Relaxed structures: MoN

The amount of Sb in MoN was varied, by putting it in place of one Mo atom in cells of 36, 16 and 8 atoms. In each cell the atoms and the lattice relaxed.

MoN (P-6m2), relaxed in optB88-vdW (VASP):
{"group": "P-6m2", "cell": {"a": 2.874, "c": 2.856}, "sites": [["Mo", "1a", 0, 0, 0], ["N", "1f", "2/3", "1/3", 0.5]]}

MoN (P-6m2), relaxed in r2SCAN+SOC (our DFT code):
{"group": "P-6m2", "cell": {"a": 2.861, "c": 2.842}, "sites": [["Mo", "1a", 0, 0, 0], ["N", "1f", "2/3", "1/3", 0.5]]}

MoN (P-6m2), relaxed in HSE06 (our DFT code):
{"group": "P-6m2", "cell": {"a": 2.839, "c": 2.82}, "sites": [["Mo", "1a", 0, 0, 0], ["N", "1f", "2/3", "1/3", 0.5]]}

Sb substituting for Mo in MoN (P-6m2), 5.56% Sb, relaxed in r2SCAN (our DFT code):
{"group": "R3m", "cell": {"a": 8.64, "c": 17.296}, "sites": [["Mo", "3a", 0, 0, 0.1644], ["Mo", "3a", 0, 0, 0.505], ["Mo", "3a", 0, 0, 0.6697], ["Mo", "3a", 0, 0, 0.8341], ["Mo", "3a", 0, 0, 0.9997], ["Mo", "18c", 0.0007, 0.3313, 0.8327], ["Mo", "18c", 0.0039, 0.3293, 0.6658], ["N", "9b", 0.2184, 0.4369, 0.9064], ["N", "9b", 0.2192, 0.4384, 0.0959], ["N", "9b", 0.2194, 0.1097, 0.5884], ["N", "9b", 0.2211, 0.1106, 0.749], ["N", "9b", 0.2215, 0.1108, 0.9137], ["N", "9b", 0.2217, 0.1109, 0.0804], ["Sb", "3a", 0, 0, 0.3356]]}

Sb substituting for Mo in MoN (P-6m2), 5.56% Sb, relaxed in PBEsol (our DFT code):
{"group": "R3m", "cell": {"a": 8.593, "c": 17.165}, "sites": [["Mo", "3a", 0, 0, 0.0023], ["Mo", "3a", 0, 0, 0.1673], ["Mo", "3a", 0, 0, 0.3332], ["Mo", "3a", 0, 0, 0.498], ["Mo", "3a", 0, 0, 0.8378], ["Mo", "18c", 0.0005, 0.3314, 0.1661], ["Mo", "18c", 0.0031, 0.3405, 0.6659], ["N", "9b", 0.218, 0.4359, 0.2406], ["N", "9b", 0.2187, 0.4373, 0.4282], ["N", "9b", 0.2201, 0.11, 0.921], ["N", "9b", 0.221, 0.1105, 0.0821], ["N", "9b", 0.2214, 0.1107, 0.2473], ["N", "9b", 0.222, 0.111, 0.4146], ["Sb", "3a", 0, 0, 0.6684]]}

Sb substituting for Mo in MoN (P-6m2), 5.56% Sb, relaxed in r2SCAN+SOC (our DFT code):
{"group": "R3m", "cell": {"a": 8.64, "c": 17.303}, "sites": [["Mo", "3a", 0, 0, 0.1644], ["Mo", "3a", 0, 0, 0.505], ["Mo", "3a", 0, 0, 0.6697], ["Mo", "3a", 0, 0, 0.8341], ["Mo", "3a", 0, 0, 0.9997], ["Mo", "18c", 0.0006, 0.3311, 0.8327], ["Mo", "18c", 0.0038, 0.3292, 0.6658], ["N", "9b", 0.2184, 0.4369, 0.9062], ["N", "9b", 0.2191, 0.4382, 0.0959], ["N", "9b", 0.2193, 0.1097, 0.5885], ["N", "9b", 0.2211, 0.1105, 0.7491], ["N", "9b", 0.2215, 0.1108, 0.9137], ["N", "9b", 0.2216, 0.1108, 0.0802], ["Sb", "3a", 0, 0, 0.3356]]}

Sb substituting for Mo in MoN (P-6m2), 5.56% Sb, relaxed in HSE06 (our DFT code):
{"group": "R3m", "cell": {"a": 8.58, "c": 17.173}, "sites": [["Mo", "3a", 0, 0, 0.0002], ["Mo", "3a", 0, 0, 0.1649], ["Mo", "3a", 0, 0, 0.5054], ["Mo", "3a", 0, 0, 0.6703], ["Mo", "3a", 0, 0, 0.8346], ["Mo", "18c", 0.0006, 0.331, 0.8324], ["Mo", "18c", 0.0039, 0.3288, 0.6654], ["N", "9b", 0.2182, 0.4364, 0.9066], ["N", "9b", 0.2183, 0.1092, 0.589], ["N", "9b", 0.2191, 0.4382, 0.0964], ["N", "9b", 0.221, 0.1105, 0.7486], ["N", "9b", 0.221, 0.1105, 0.0801], ["N", "9b", 0.2215, 0.1107, 0.913], ["Sb", "3a", 0, 0, 0.3362]]}

Sb substituting for Mo in MoN (P-6m2), 12.5% Sb, relaxed in r2SCAN (our DFT code):
{"group": "P-6m2", "cell": {"a": 5.773, "c": 5.924}, "sites": [["Mo", "1d", "1/3", "2/3", 0.5], ["Mo", "3j", 0.3618, 0.1809, 0], ["Mo", "3k", 0.3297, 0.1648, 0.5], ["N", "2i", "2/3", "1/3", 0.2639], ["N", "6n", 0.1599, 0.3197, 0.2801], ["Sb", "1c", "1/3", "2/3", 0]]}

Sb substituting for Mo in MoN (P-6m2), 12.5% Sb, relaxed in PBEsol (our DFT code):
{"group": "P-6m2", "cell": {"a": 5.777, "c": 5.78}, "sites": [["Mo", "1c", "1/3", "2/3", 0], ["Mo", "3j", 0.3351, 0.1676, 0], ["Mo", "3k", 0.3241, 0.1621, 0.5], ["N", "2g", 0, 0, 0.2546], ["N", "6n", 0.5075, 0.0149, 0.2257], ["Sb", "1d", "1/3", "2/3", 0.5]]}

Sb substituting for Mo in MoN (P-6m2), 12.5% Sb, relaxed in r2SCAN+SOC (our DFT code):
{"group": "P-6m2", "cell": {"a": 5.77, "c": 5.932}, "sites": [["Mo", "1d", "1/3", "2/3", 0.5], ["Mo", "3j", 0.3043, 0.1521, 0], ["Mo", "3k", 0.3371, 0.1686, 0.5], ["N", "2g", 0, 0, 0.2644], ["N", "6n", 0.5067, 0.0135, 0.2805], ["Sb", "1c", "1/3", "2/3", 0]]}

Sb substituting for Mo in MoN (P-6m2), 12.5% Sb, relaxed in HSE06 (our DFT code):
{"group": "P-6m2", "cell": {"a": 5.742, "c": 5.865}, "sites": [["Mo", "1d", "1/3", "2/3", 0.5], ["Mo", "3j", 0.3061, 0.1531, 0], ["Mo", "3k", 0.3382, 0.1691, 0.5], ["N", "2g", 0, 0, 0.2641], ["N", "6n", 0.5075, 0.0149, 0.2795], ["Sb", "1c", "1/3", "2/3", 0]]}

Sb substituting for Mo in MoN (P-6m2), 25% Sb, relaxed in r2SCAN (our DFT code):
8
Lattice="-2.9913 0 -2.9529 2.9913 0 -2.9529 0 -5.078 2.9529" pbc="T T T"
Mo 0 -5.077 -2.953
Mo -1.428 -2.515 -2.953
Mo 1.428 -2.515 -2.953
N 0 -3.321 -1.683
N -1.496 -0.957 -1.476
N 1.496 -0.957 -1.476
Sb 0 -5.035 0
N 0 -3.321 1.683

Sb substituting for Mo in MoN (P-6m2), 25% Sb, relaxed in PBEsol (our DFT code):
8
Lattice="-2.967 0 -2.9293 2.967 0 -2.9293 0 -5.0629 2.9294" pbc="T T T"
Mo -1.431 -2.504 -2.929
Mo 1.431 -2.504 -2.929
N 0 -3.311 -1.666
N -1.483 -0.962 -1.465
N 1.483 -0.962 -1.465
Sb 0 -4.996 0
Mo 0 -0.013 0
N 0 -3.312 1.667

Sb substituting for Mo in MoN (P-6m2), 25% Sb, relaxed in optB88-vdW (VASP):
8
Lattice="-3.0068 0 -2.9661 3.0068 0 -2.9661 0 -5.1158 2.9661" pbc="T T T"
Mo -1.438 -2.527 -2.966
Mo 1.438 -2.527 -2.966
N 0 -3.349 -1.694
N -1.503 -0.975 -1.483
N 1.503 -0.975 -1.483
Sb 0 -5.038 0
Mo 0 -0.017 0
N 0 -3.349 1.694

Sb substituting for Mo in MoN (P-6m2), 25% Sb, relaxed in r2SCAN+SOC (our DFT code):
8
Lattice="-2.9939 0 -2.9543 2.9939 0 -2.9543 0 -5.0744 2.9543" pbc="T T T"
Mo -1.428 -2.514 -2.954
Mo 1.428 -2.514 -2.954
N 0 -3.318 -1.685
N -1.497 -0.956 -1.477
N 1.497 -0.956 -1.477
Sb 0 -5.031 0
N 0 -3.318 1.685
Mo 0 -5.074 2.954

Sb substituting for Mo in MoN (P-6m2), 25% Sb, relaxed in HSE06 (our DFT code):
8
Lattice="-2.9749 0 -2.9261 2.9749 0 -2.9261 0 -5.056 2.9261" pbc="T T T"
Mo -1.415 -2.503 -2.926
Mo 1.415 -2.503 -2.926
N 0 -3.303 -1.666
N -1.487 -0.953 -1.463
N 1.487 -0.953 -1.463
Sb 0 -5.02 0
Mo 0 0 0
N 0 -3.303 1.666
